Relaxed structures: In6AlSb7

One point defect at a time was put into In6AlSb7: In vacancy (site 2 of 6); In vacancy (site 4 of 6); Sb vacancy (site 1 of 7). The perfect cell has 28 atoms. Its lattice was held, and the atoms relaxed.

In6AlSb7 (P1), relaxed in optB88-vdW (CP2K):
28
Lattice="-7.3698 3.3039 -0.0002 -1.4796 -6.6211 10.3419 7.3765 9.927 -0.0061" pbc="T T T"
Al -0.001 0.952 -0.001
Al 0.003 7.567 -0.004
Sb -2.118 6.008 0.686
Sb 5.255 9.319 0.683
In 2.942 4.259 1.456
In 2.945 10.875 1.453
Sb 0.721 2.518 2.1
Sb 0.725 9.134 2.097
In -1.454 4.249 2.881
In 5.92 7.56 2.878
Sb -3.677 2.6 3.694
Sb 3.696 5.911 3.691
In 1.446 0.937 4.41
In 1.45 7.553 4.407
Sb -0.74 -0.77 5.173
Sb -0.736 5.846 5.17
In -2.924 0.937 5.925
In 4.449 4.248 5.922
Sb -5.171 -0.712 6.642
Sb 2.202 2.6 6.639
In -0.017 -2.37 7.462
In -0.014 4.246 7.459
Sb -2.199 -4.102 8.238
Sb -2.195 2.514 8.235
In -4.415 -2.363 8.879
In 2.959 0.949 8.877
Sb 0.648 6.008 9.649
Sb 0.644 -0.607 9.653

A neutral In vacancy (site 2 of 6) in In6AlSb7 (P1), 28-atom cell, relaxed in PBEsol (our DFT code):
27
Lattice="-7.2118 3.2277 -0.0057 -1.4477 -6.4852 10.138 7.2294 9.7223 -0.0048" pbc="T T T"
Al -0.071 0.859 0.06
Sb 5.035 8.899 0.354
Sb -2.008 5.906 0.639
In 2.911 4.311 1.241
In 2.968 10.578 1.384
Sb 0.709 8.953 2.038
Sb 0.782 2.517 2.068
In 5.725 7.42 2.737
In -1.41 4.166 2.826
Sb -3.578 2.519 3.611
Sb 3.606 5.696 3.651
In 1.412 7.38 4.307
In 1.499 0.994 4.442
Sb -0.735 -0.695 5.001
Sb -0.705 5.666 5.138
In -2.822 1.011 5.917
In 4.249 4.004 5.941
Sb -5.054 -0.676 6.484
Sb 2.205 2.174 7.014
In -0.001 -2.232 7.298
In -0.028 3.981 7.358
Sb -2.131 -4.001 8.096
Sb -2.461 2.719 8.174
In -4.346 -2.311 8.699
Sb 0.932 -0.287 9.199
Sb 0.639 5.84 9.444
Al -1.386 0.994 9.979

A neutral In vacancy (site 2 of 6) in In6AlSb7 (P1), 28-atom cell, relaxed in r2SCAN (VASP):
27
Lattice="-7.2623 3.2452 -0.003 -1.4521 -6.4991 10.1764 7.2669 9.7459 -0.0009" pbc="T T T"
Al -0.052 0.886 0.044
Sb 5.087 8.991 0.436
Sb -2.045 5.918 0.652
In 2.916 4.304 1.268
In 2.963 10.633 1.399
Sb 0.713 8.978 2.049
Sb 0.766 2.52 2.087
In -1.429 4.181 2.843
In 5.777 7.42 2.76
Sb -3.606 2.536 3.639
Sb 3.626 5.724 3.661
In 1.426 7.408 4.327
In 1.497 0.982 4.447
Sb -0.737 -0.708 5.027
Sb -0.717 5.709 5.142
In -2.842 0.996 5.926
In 4.286 4.033 5.947
Sb -5.09 -0.674 6.514
Sb 2.197 2.258 6.972
In -0.005 -2.258 7.322
In -0.04 4.033 7.376
Sb -2.154 -4.007 8.119
Sb -2.407 2.666 8.194
In -4.372 -2.311 8.732
Sb 0.88 -0.343 9.268
Sb 0.631 5.876 9.484
Al -1.403 0.974 10.051

A neutral In vacancy (site 2 of 6) in In6AlSb7 (P1), 28-atom cell, relaxed in optB88-vdW (CP2K):
27
Lattice="-7.3698 3.3039 -0.0002 -1.4796 -6.6211 10.3419 7.3765 9.927 -0.0061" pbc="T T T"
Al -0.06 0.888 0.051
Sb 5.169 9.129 0.38
Sb -2.066 6.036 0.661
In 2.953 4.386 1.273
In 3.021 10.813 1.408
Sb 0.773 2.555 2.1
Sb 0.721 9.138 2.07
In 5.858 7.576 2.786
In -1.452 4.249 2.887
Sb -3.663 2.571 3.698
Sb 3.684 5.83 3.711
In 1.445 7.543 4.393
In 1.522 1.012 4.518
Sb -0.75 -0.719 5.11
Sb -0.725 5.802 5.231
In 4.344 4.105 6.04
In -2.874 1.033 6.052
Sb -5.166 -0.679 6.62
Sb 2.244 2.275 7.1
In -0.01 -2.288 7.459
In -0.039 4.081 7.499
Sb -2.184 -4.093 8.264
Sb -2.481 2.748 8.367
In -4.44 -2.356 8.876
Sb 0.886 -0.315 9.423
Sb 0.63 5.985 9.636
Al -1.437 0.998 10.207

A neutral In vacancy (site 4 of 6) in In6AlSb7 (P1), 28-atom cell, relaxed in PBEsol (our DFT code):
27
Lattice="-7.2118 3.2277 -0.0057 -1.4477 -6.4852 10.138 7.2294 9.7223 -0.0048" pbc="T T T"
Al -0.032 0.905 0.003
Al 0.062 7.45 0.041
Sb -2.087 5.906 0.653
Sb 5.136 9.047 0.761
In 2.922 4.269 1.544
In 2.801 10.52 1.537
Sb 0.726 2.497 2.063
Sb 0.754 8.642 2.415
In -1.351 4.268 2.9
In 5.734 7.21 2.899
Sb -3.543 2.54 3.657
Sb 3.225 6.064 3.752
In 1.413 0.911 4.33
Sb -0.295 6.159 4.842
Sb -0.736 -0.796 5.074
In 4.44 4.256 5.636
In -2.971 0.791 5.864
Sb -5.192 -0.999 6.222
Sb 2.245 2.602 6.46
In 0.008 4.297 7.092
In 0.06 -2.431 7.28
Sb -2.088 2.507 8.014
Sb -2.187 -4.012 8.054
In -4.397 -2.293 8.651
In 2.904 0.945 8.69
Sb 0.668 -0.643 9.432
Sb 0.631 5.786 9.476

A neutral In vacancy (site 4 of 6) in In6AlSb7 (P1), 28-atom cell, relaxed in r2SCAN (VASP):
27
Lattice="-7.2623 3.2452 -0.003 -1.4521 -6.4991 10.1764 7.2669 9.7459 -0.0009" pbc="T T T"
Al -0.023 0.915 0.004
Al 0.048 7.466 0.031
Sb -2.097 5.921 0.664
Sb 5.169 9.09 0.747
In 2.94 4.258 1.535
In 2.829 10.573 1.517
Sb 0.728 2.501 2.076
Sb 0.749 8.735 2.349
In -1.367 4.266 2.907
In 5.783 7.257 2.892
Sb -3.58 2.56 3.659
Sb 3.335 6.023 3.741
In 1.423 0.914 4.35
Sb -0.382 6.119 4.916
Sb -0.742 -0.785 5.089
In 4.441 4.244 5.697
In -2.981 0.812 5.862
Sb -5.214 -0.931 6.325
Sb 2.234 2.597 6.505
In -0.017 4.287 7.149
In 0.043 -2.407 7.316
Sb -2.192 -4.016 8.091
Sb -2.127 2.506 8.056
In -4.407 -2.306 8.705
In 2.917 0.942 8.73
Sb 0.666 -0.634 9.484
Sb 0.625 5.825 9.506

A neutral In vacancy (site 4 of 6) in In6AlSb7 (P1), 28-atom cell, relaxed in optB88-vdW (CP2K):
27
Lattice="-7.3698 3.3039 -0.0002 -1.4796 -6.6211 10.3419 7.3765 9.927 -0.0061" pbc="T T T"
Al 0.055 7.608 0.037
Sb -2.12 6.046 0.671
Sb 5.26 9.272 0.757
In 2.864 10.768 1.541
In 2.988 4.352 1.575
Sb 0.741 2.542 2.093
Sb 0.776 8.862 2.396
In 5.874 7.373 2.924
In -1.387 4.342 2.955
Sb -3.632 2.598 3.732
Sb 3.345 6.178 3.813
In 1.437 0.93 4.419
Sb -0.368 6.239 4.983
Sb -0.751 -0.818 5.173
In 4.511 4.325 5.769
In -3.029 0.807 5.979
Sb -5.304 -0.99 6.374
Sb 2.261 2.652 6.607
In -0.031 4.375 7.264
In 0.057 -2.475 7.441
Sb -2.234 -4.097 8.229
Sb -2.161 2.543 8.202
In -4.485 -2.327 8.834
In 2.957 0.964 8.875
Sb 0.663 -0.641 9.638
Sb 0.625 5.947 9.664
Al -1.504 -5.685 10.339

A neutral Sb vacancy (site 1 of 7) in In6AlSb7 (P1), 28-atom cell, relaxed in PBEsol (our DFT code):
27
Lattice="-7.2118 3.2277 -0.0057 -1.4477 -6.4852 10.138 7.2294 9.7223 -0.0048" pbc="T T T"
Al 0.017 0.832 0.06
Sb -2.169 5.864 0.667
Sb 5.299 8.88 0.897
In 2.847 4.234 1.584
In 2.871 10.253 1.747
Sb 0.714 2.439 2.112
In -1.364 4.203 2.877
In 6.041 6.971 2.982
Sb -3.568 2.546 3.647
Sb 3.42 6.029 3.684
In 1.262 8.236 3.714
In 1.409 0.877 4.393
Sb -0.533 6.068 4.873
Sb -0.741 -0.813 5.086
In 4.336 4.242 5.733
In -2.91 0.868 5.838
Sb -5.105 -0.805 6.452
Sb 2.178 2.59 6.513
In 0.073 4.38 7.169
In 0.013 -2.347 7.334
Sb -2.108 2.617 7.943
Sb -2.128 -4.074 8.108
In -4.388 -2.463 8.722
In 2.903 1.016 8.757
Sb 0.685 -0.614 9.498
Al -1.596 0.694 9.69
Sb 0.664 5.636 9.653

A neutral Sb vacancy (site 1 of 7) in In6AlSb7 (P1), 28-atom cell, relaxed in r2SCAN (VASP):
27
Lattice="-7.2623 3.2452 -0.003 -1.4521 -6.4991 10.1764 7.2669 9.7459 -0.0009" pbc="T T T"
Al 0.022 0.837 0.059
Sb -2.182 5.886 0.673
Sb 5.324 8.917 0.893
In 2.862 4.242 1.575
In 2.872 10.28 1.756
Sb 0.715 2.451 2.117
In -1.382 4.212 2.888
In 6.086 7.014 2.995
Sb -3.596 2.559 3.657
Sb 3.469 6.032 3.679
In 1.268 8.217 3.773
In 1.426 0.887 4.406
Sb -0.58 6.067 4.911
Sb -0.737 -0.8 5.113
In 4.347 4.256 5.763
In -2.919 0.887 5.853
Sb -5.129 -0.774 6.491
Sb 2.181 2.601 6.544
In 0.058 4.384 7.213
In 0.01 -2.351 7.363
Sb -2.134 2.621 7.992
Sb -2.142 -4.079 8.142
In -4.411 -2.456 8.752
In 2.919 1.022 8.792
Sb 0.678 -0.601 9.534
Al -1.615 0.689 9.722
Sb 0.662 5.672 9.688
